Computed properties of MgCdIn3AlO8 (R3m)

MgCdIn3AlO8 was built from Mg2In3AlO8 (R-3m; itself made from MgIn2O4 by substitution) by replacing 50% of the Mg by Cd in an ordered pattern.

Structure relaxed by PBEsol in the program VASP. Also run on that structure: the hybrid HSE06@PBE (GPAW). Relaxed separately: the machine-learned potential MACE-MPA-0.

Computing times, on virtual CPUs of a shared server
Method | k-points | One run
PBEsol (VASP) | 5×5×5 | not given
r2SCAN (VASP) | 5×5×5 | not given
HSE06@PBE (GPAW) | 3×3×3 | 3.8 min on 4 CPUs
MACE-MPA-0 | n/a | under 1 s on 1 CPU
One run is the wall time to compute the 14-atom cell from scratch, at fixed geometry with those k-points, plus any analysis of its bands, orbitals and charges, which differs between methods.

The crystal is trigonal (R3m). Its primitive cell in extended XYZ format, in Å:
14
Lattice="3.1664 1.8281 5.0575 -3.1664 1.8281 5.0575 0 -3.6562 5.0575" pbc="T T T"
O 0 0 3.693
O 1.827 -1.055 8.931
O -1.827 -1.055 8.931
O 0 2.11 8.931
O 1.747 1.009 6.236
O 0 -2.018 6.236
O 0 0 11.57
O -1.747 1.009 6.236
Cd 0 0 9.434
Mg 0 0 5.669
Al 0 0 0.004
In -1.575 0.909 2.526
In 0 -1.819 2.526
In 1.575 0.909 2.526

Property | Method and value
Band gap (eV) | PBEsol gives 1.60, HSE06@PBE gives 3.17
Formation energy (eV/atom) | PBEsol gives −1.973, MACE-MPA-0 gives −2.028
Volume per atom (Å³) | PBEsol gives 12.55, MACE-MPA-0 gives 12.93
Bulk modulus (GPa) | MACE-MPA-0 gives 132
Harmonic-mean electron mass (m_e) | PBEsol gives 0.227

In PBEsol the gap is direct; the valence edge is mainly O p; the conduction edge is mainly O s and In s.

At 0 K, MACE-MPA-0 finds no imaginary vibration at the zone centre. Its PBEsol energy of mixing from Mg2In3AlO8 and Cd2In3AlO8 in the R-3m structure is +9 meV/atom.